Y2GaN3 (Cm)

This crystal was modelled from In2GaN3 (Cm; itself made from InN by substitution) by replacing In by Y.

How was it computed?
VASP relaxed the cell in PBEsol, with PBE PAW potentials (N, Ga_d, Y_sv), a 520 eV cutoff, Gaussian smearing of 0.02 eV. That geometry also served for the hybrid PBE0@PBE (GPAW). A copy was also relaxed with the machine-learned potential PET-OMAD-S.

Computing times, on virtual CPUs of a shared server
Method | k-points | One run
PBEsol (VASP) | 7×7×3 | not given
TPSS (VASP) | 7×7×3 | not given
PBE0@PBE (GPAW) | 4×4×2 | 11 min on 4 CPUs
PET-OMAD-S | n/a | under 1 s on 1 CPU
One run is the wall time to compute the 12-atom cell from scratch, at fixed geometry with those k-points, plus any analysis of its bands, orbitals and charges, which differs between methods.

Where are the atoms?
The crystal is monoclinic (Cm). Its primitive cell in fractional coordinates:
a, b, c = 3.59, 6.422, 8.285 Å; α, β, γ = 97°, 90°, 106.23°
N 0.2343 0.4687 0.4092
N 0.3025 0.6051 0.9928
N 0.9365 0.8731 0.7354
N 0.9741 0.9482 0.3368
N 0.6056 0.2113 0.1023
N 0.6498 0.2995 0.7199
Ga 0.1107 0.2215 0.2256
Ga 0.7227 0.4454 0.9475
Y 0.3779 0.7558 0.2529
Y 0.4659 0.9319 0.8836
Y 0.072 0.144 0.5901
Y 0.7878 0.5757 0.5639

Ga has 4 N at 1.98 to 2.06 Å.

What does the calculation predict?
Property | Method and value
Band gap (eV) | PBEsol gives 1.66, PBE0@PBE gives 3.47
Formation energy (eV/atom) | PBEsol gives −1.189, PET-OMAD-S gives −1.192
Volume per atom (Å³) | PBEsol gives 15.16, PET-OMAD-S gives 14.99
Bulk modulus (GPa) | PET-OMAD-S gives 129
Harmonic-mean electron mass (m_e) | PBEsol gives 0.271

In PBEsol the gap is indirect; the valence edge is mainly N p and Y p.

What is known of its stability?
At 0 K, PET-OMAD-S finds no imaginary vibration in a supercell of 48 atoms.